Crystal record: Cd5ZnSeS3Te2 (Cm)

Cd5ZnSeS3Te2 was derived from Cd5ZnSe4Te2 (Cm; itself made from CdSe by substitution) by replacing 75% of the Se by S in an ordered pattern.

HSE06: hybrid DFT (our DFT code), gave the structure
r2SCAN: meta-GGA DFT (our DFT code), relaxed for itself
PET-MAD-S 1.6+D3(BJ): machine-learned potential, relaxed for itself

Computing times, on virtual CPUs of a shared Intel Xeon server
Method | k-points | One run
HSE06 (our DFT code) | 3×3×2 | 3.5 min on 2 CPUs
r2SCAN (our DFT code) | 6×6×3 | 4.3 min on 4 CPUs
CAM-B3LYP (our DFT code) | 4×4×2 | 5.7 min on 6 CPUs
PET-MAD-S 1.6+D3(BJ) | n/a | under 1 s on 1 CPU
One run is the wall time to compute the 12-atom cell from scratch, at fixed geometry with those k-points, plus any analysis of its bands, orbitals and charges, which differs between methods. Semilocal runs correct the energies, forces and stresses of HSE06 (our DFT code) and CAM-B3LYP (our DFT code) for a coarse k-mesh, and a single run's time leaves them out.

Spin-orbit coupling is left out of the properties listed below, though the crystal holds Te. The formation energy's elemental references include the S8 molecule. The HSE06 k-mesh is coarse, which can put its gap about 0.1 eV off.

The crystal is monoclinic (Cm). Its primitive cell in fractional coordinates:
a, b, c = 4.304, 8.22, 10.239 Å; α, β, γ = 104.61°, 90°, 105.18°
Zn 0.7691 0.5383 0.5694
S 0.9895 0.9789 0.3411
S 0.656 0.312 0.6781
S 0.5958 0.1915 0.0679
Se 0.3149 0.6298 0.0208
Cd 0.3979 0.7957 0.2856
Cd 0.0665 0.133 0.5953
Cd 0.4451 0.8901 0.9031
Cd 0.7157 0.4314 0.9394
Cd 0.1063 0.2126 0.2079
Te 0.2616 0.5232 0.4158
Te 0.9299 0.8599 0.7273

Band gap (eV): HSE06 gives 1.35, r2SCAN gives 0.91
Formation energy (eV/atom): HSE06 gives −0.710, r2SCAN gives −0.715, PET-MAD-S 1.6+D3(BJ) gives −0.726
Volume per atom (Å³): HSE06 gives 28.13, r2SCAN gives 27.97, PET-MAD-S 1.6+D3(BJ) gives 27.42
Bulk modulus (GPa): PET-MAD-S 1.6+D3(BJ) gives 53

In HSE06 the gap is direct. CAM-B3LYP typically makes a semiconductor's gap 2.5 eV too wide. The hybrid CAM-B3LYP in our DFT code disagrees on the band gap, giving 3.76 eV. Local-orbital rev-vdW-DF2 in the program CP2K disagrees on the band gap, giving 0.25 eV.

At 0 K, HSE06 finds no imaginary vibration at the zone centre.